Relaxed structures: TaNbSi

Films of TaNbSi with (11-20) faces were cut to different thicknesses. Each has the bulk's composition, and bare surfaces. The in-plane lattice was held at the bulk's, and all atoms relaxed.

The (11-20) surface of TaNbSi (P3m1), 5.0 Å film, relaxed in PBE (GPAW):
9
Lattice="5.4577 0 0 0 5.8108 0 0 0 16.3572" pbc="T T F"
Si 0.032 2.876 6.1
Ta 3.693 1.232 6.868
Nb 1.738 4.632 6.9
Si 5.429 0.011 8.179
Nb 1.403 2.018 8.179
Ta 4.071 3.733 8.179
Ta 3.693 1.232 9.49
Nb 1.738 4.632 9.457
Si 0.032 2.876 10.258

The (11-20) surface of TaNbSi (P3m1), 6.7 Å film, relaxed in PBE (GPAW):
12
Lattice="5.4577 0 0 0 5.8108 0 0 0 18.0357" pbc="T T F"
Si 4.798 2.583 6.832
Nb 2.188 4.048 6.781
Ta 3.066 0.66 6.986
Si 0.36 0.386 7.2
Ta 4.36 4.361 8.605
Nb 1.6 2.489 8.661
Ta 4.36 1.456 9.43
Nb 1.6 5.394 9.375
Si 0.36 3.292 10.836
Ta 3.066 3.566 11.049
Si 4.798 5.489 11.203
Nb 2.188 1.142 11.255

The (11-20) surface of TaNbSi (P3m1), 8.4 Å film, relaxed in PBE (GPAW):
15
Lattice="5.4577 0 0 0 5.8108 0 0 0 19.7143" pbc="T T F"
Si 5.382 2.809 6.149
Nb 1.689 4.619 6.655
Ta 3.649 1.025 7.033
Ta 3.831 3.839 8.043
Nb 1.503 2.052 8.208
Si 0.128 5.746 8.158
Ta 3.962 1.055 9.857
Si 0.005 3.181 9.857
Nb 1.874 4.978 9.857
Nb 1.503 2.052 11.507
Si 0.128 5.746 11.556
Ta 3.831 3.839 11.671
Ta 3.649 1.025 12.682
Nb 1.689 4.619 13.06
Si 5.382 2.809 13.565
